Relaxed structures: Sr5Si2Bi

One point defect at a time was put into Sr5Si2Bi: Si vacancy; Bi vacancy. The perfect cell has 32 atoms. Its lattice was held, and the atoms relaxed.

Sr5Si2Bi (I4/mcm), relaxed in r2SCAN (VASP):
{"group": "I4/mcm", "cell": {"a": 8.309, "c": 15.802}, "sites": [["Bi", "4a", 0, 0, 0.25], ["Si", "8h", 0.1091, 0.3909, 0], ["Sr", "4c", 0, 0, 0], ["Sr", "16l", 0.1728, 0.3272, 0.3624]]}

Sr5Si2Bi (started in I4/mcm), relaxed in PBEsol (VASP) (doubtful: it relaxed to a cell whose proportions differ from the given one's by over 8%):
{"group": "Fmmm", "cell": {"a": 11.623, "b": 11.623, "c": 15.56}, "sites": [["Bi", "8f", 0.25, 0.25, 0.25], ["Si", "8g", 0.1097, 0, 0], ["Si", "8h", 0, 0.1097, 0.5], ["Sr", "8e", 0.25, 0.25, 0], ["Sr", "16m", 0, 0.1728, 0.1379], ["Sr", "16n", 0.1729, 0, 0.3621]]}

A neutral Si vacancy in Sr5Si2Bi (I4/mcm), 32-atom cell, relaxed in r2SCAN (VASP):
{"group": "Amm2", "cell": {"a": 11.751, "b": 15.802, "c": 11.751}, "sites": [["Bi", "8f", 0.2507, 0.2488, 0.4986], ["Si", "2a", 0, 0, 0.1409], ["Si", "2a", 0, 0, 0.3574], ["Si", "2b", 0.5, 0, 0.878], ["Si", "4c", 0.1101, 0, 0.7498], ["Si", "4c", 0.3905, 0, 0.2539], ["Sr", "4c", 0.2429, 0, 0.4916], ["Sr", "4c", 0.2543, 0, 0.0033], ["Sr", "4d", 0, 0.1368, 0.9231], ["Sr", "4d", 0, 0.1391, 0.579], ["Sr", "4e", 0.5, 0.1387, 0.0814], ["Sr", "4e", 0.5, 0.143, 0.4114], ["Sr", "8f", 0.1717, 0.14, 0.248], ["Sr", "8f", 0.3309, 0.1332, 0.7525]]}

A neutral Si vacancy in Sr5Si2Bi (I4/mcm), 32-atom cell, relaxed in PBEsol (VASP) (doubtful: it relaxed to a cell whose proportions differ from the given one's by over 8%):
{"group": "Amm2", "cell": {"a": 11.623, "b": 15.56, "c": 11.623}, "sites": [["Bi", "8f", 0.2511, 0.2486, 0.4989], ["Si", "2a", 0, 0, 0.1405], ["Si", "2a", 0, 0, 0.3583], ["Si", "2b", 0.5, 0, 0.8756], ["Si", "4c", 0.1103, 0, 0.7508], ["Si", "4c", 0.39, 0, 0.2532], ["Sr", "4c", 0.2428, 0, 0.4922], ["Sr", "4c", 0.2534, 0, 0.0029], ["Sr", "4d", 0, 0.1378, 0.9236], ["Sr", "4d", 0, 0.1392, 0.5795], ["Sr", "4e", 0.5, 0.1392, 0.0809], ["Sr", "4e", 0.5, 0.1435, 0.4109], ["Sr", "8f", 0.1717, 0.1403, 0.2481], ["Sr", "8f", 0.3301, 0.134, 0.7524]]}

A neutral Bi vacancy in Sr5Si2Bi (I4/mcm), 32-atom cell, relaxed in r2SCAN (VASP):
{"group": "C222", "cell": {"a": 11.751, "b": 15.802, "c": 11.751}, "sites": [["Bi", "2b", 0, 0.5, 0], ["Bi", "2c", 0, 0.5, 0.5], ["Bi", "2d", 0, 0, 0.5], ["Si", "4k", 0.25, 0.25, 0.1413], ["Si", "4k", 0.25, 0.25, 0.3598], ["Si", "8l", 0.1408, 0.2508, 0.7515], ["Sr", "4g", 0, 0.261, 0], ["Sr", "4h", 0, 0.2522, 0.5], ["Sr", "8l", 0.0762, 0.1134, 0.2508], ["Sr", "8l", 0.0816, 0.3899, 0.2509], ["Sr", "8l", 0.2469, 0.1119, 0.9228], ["Sr", "8l", 0.2483, 0.1117, 0.5803]]}

A neutral Bi vacancy in Sr5Si2Bi (I4/mcm), 32-atom cell, relaxed in PBEsol (VASP) (doubtful: it relaxed to a cell whose proportions differ from the given one's by over 8%):
{"group": "C222", "cell": {"a": 11.623, "b": 15.56, "c": 11.623}, "sites": [["Bi", "2b", 0, 0.5, 0], ["Bi", "2c", 0, 0.5, 0.5], ["Bi", "2d", 0, 0, 0.5], ["Si", "4k", 0.25, 0.25, 0.1406], ["Si", "4k", 0.25, 0.25, 0.3601], ["Si", "8l", 0.1403, 0.2507, 0.7512], ["Sr", "4g", 0, 0.2613, 0], ["Sr", "4h", 0, 0.2509, 0.5], ["Sr", "8l", 0.0766, 0.113, 0.2497], ["Sr", "8l", 0.0806, 0.3899, 0.2513], ["Sr", "8l", 0.2461, 0.1117, 0.9225], ["Sr", "8l", 0.249, 0.1115, 0.5794]]}
